Relaxed structures: PtPI

Biaxial strain was applied to a sheet of PtPI in its plane. Positive strain is tensile. Only the atoms relaxed in the strained cells.

A sheet of PtPI, relaxed in PBEsol (VASP):
3
Lattice="3.6252 0 0 -1.8126 3.1395 0 0 0 15.8946" pbc="T T F"
P 0 0 6.418
Pt 1.813 1.046 7.602
I 0 2.093 9.458

A sheet of PtPI, +1% biaxial strain in its plane, relaxed in PBEsol (VASP):
3
Lattice="3.6612 0 0 -1.8306 3.1707 0 0 0 15.8946" pbc="T T F"
P 0 0 6.438
Pt 1.831 1.057 7.608
I 0 2.114 9.433

A sheet of PtPI, +2% biaxial strain in its plane, relaxed in PBEsol (VASP):
3
Lattice="3.6975 0 0 -1.8487 3.2021 0 0 0 15.8946" pbc="T T F"
P 0 0 6.458
Pt 1.849 1.067 7.614
I 0 2.135 9.407

A sheet of PtPI, +4% biaxial strain in its plane, relaxed in PBEsol (VASP):
3
Lattice="3.77 0 0 -1.885 3.2649 0 0 0 15.8946" pbc="T T F"
P 0 0 6.498
Pt 1.885 1.088 7.627
I 0 2.177 9.355
